Ta2SnSiC4 (P3m1)

Ta2SnSiC4 was derived from VSiC2 (P63mc; itself made from SiC by substitution) by replacing V by Ta, then making a 1 + 1 superlattice of Si and Sn (0001) planes (on the ordered crystal's own axes).

How was it computed?
Structure relaxed by PBEsol in the program VASP. Relaxed separately: the machine-learned potential PET-MAD-S 1.6.

Computing times, on virtual CPUs of a shared server
Method | k-points | One run
PBEsol (VASP) | 12×12×3 | 2.7 min on 1 CPU
SCAN (VASP) | 12×12×3 | 2.6 min on 4 CPUs
PET-MAD-S 1.6 | n/a | under 1 s on 1 CPU
One run is the wall time to compute the 8-atom cell from scratch, at fixed geometry with those k-points, plus any analysis of its bands, orbitals and charges, which differs between methods.

The density of states is a broadened average over interpolated bands, and can be 20% or more from the value at the Fermi level itself. The formation energy's elemental references include diamond-cubic C.

Where are the atoms?
Trigonal, P3m1 (No. 156), with a = 3.329 Å, c = 11.303 Å
C 1b (1/3, 2/3, 0.2605), 1c (2/3, 1/3, 0.7339), 1a (0, 0, 0.5228), 1a (0, 0, 0.9808)
Sn 1b (1/3, 2/3, 0.0599)
Si 1c (2/3, 1/3, 0.5615)
Ta 1a (0, 0, 0.3299), 1a (0, 0, 0.7987)

What does the calculation predict?
Formation energy (eV/atom): PBEsol gives 0.355, PET-MAD-S 1.6 gives 0.195
Volume per atom (Å³): PBEsol gives 13.56, PET-MAD-S 1.6 gives 13.70
Bulk modulus (GPa): PET-MAD-S 1.6 gives 180
Density of states within 0.4 eV of E_F (states/eV per atom): PBEsol gives 0.33

It has no band gap in PBEsol, and the states at the Fermi level are mainly Ta d.

What is known of its stability?
At 0 K, PET-MAD-S 1.6 finds no imaginary vibration in a supercell of 32 atoms. In PBEsol it is unstable against its elements.